Crystal record: RhSb3S8 (R-3m)

The starting structure is a calculated one from the Alexandria database (agm006023623).

Method
The geometry is from r2SCAN+D3(BJ) (VASP, 450 eV cutoff) under symmetry constraints. Single-point runs followed with the hybrid HSE06+D3(BJ) (VASP) and the hybrid HSEsol (VASP).

Computing times, on virtual CPUs of a shared AMD EPYC server
Method | k-points | One run
r2SCAN+D3(BJ) (VASP) | 6×6×6 | not given
r2SCAN+D3(BJ) (GPAW) | 6×6×6 | 7.9 min on 8 CPUs
mBEEF (VASP) | 6×6×6 | not given
r2SCAN+rVV10 (VASP) | 6×6×6 | not given
HSEsol (VASP) | 6×6×6 | not given
HSE06+D3(BJ) (VASP) | 6×6×6 | not given
One run is the wall time to compute the 12-atom cell from scratch, at fixed geometry with those k-points, plus any analysis of its bands, orbitals and charges, which differs between methods. HSEsol (VASP) takes its exact exchange from every second k-point along each axis. HSE06+D3(BJ) (VASP) takes its exact exchange from every second k-point along each axis.

The formation energy's elemental references include the S8 molecule. HSE06+D3(BJ) tends to make a metal's bands too wide and its moments too large, so a GGA is often nearer to measurement. HSEsol tends to make a metal's bands too wide and its moments too large, so a GGA is often nearer to measurement. HSEsol is HSE06's screened hybrid on PBEsol in place of PBE. The density of states is a broadened average over interpolated bands, and can be 20% or more from the value at the Fermi level itself.

Structure
The crystal is trigonal (R-3m). Its primitive cell in POSCAR format:
RhSb3S8
1.0
3.6164 2.0879 5.755
-3.6164 2.0879 5.755
0 -4.1759 5.755
S Rh Sb
8 1 3
Direct
0.2432 0.2432 0.2432
0.7568 0.7568 0.7568
0.2362 0.7724 0.2362
0.7638 0.2276 0.7638
0.2362 0.2362 0.7724
0.7638 0.7638 0.2276
0.7724 0.2362 0.2362
0.2276 0.7638 0.7638
0 0 0
0.5 0.5 0
0 0.5 0.5
0.5 0 0.5

Properties
Formation energy (eV/atom): r2SCAN+D3(BJ) gives −0.361
Volume per atom (Å³): r2SCAN+D3(BJ) gives 21.73
Density of states within 0.4 eV of E_F (states/eV per atom): r2SCAN+D3(BJ) gives 0.40, HSE06+D3(BJ) gives 0.33, HSEsol gives 0.33

It has no band gap in r2SCAN+D3(BJ), and the states at the Fermi level are mainly S p and Sb s. It has none in HSEsol or HSE06+D3(BJ) either.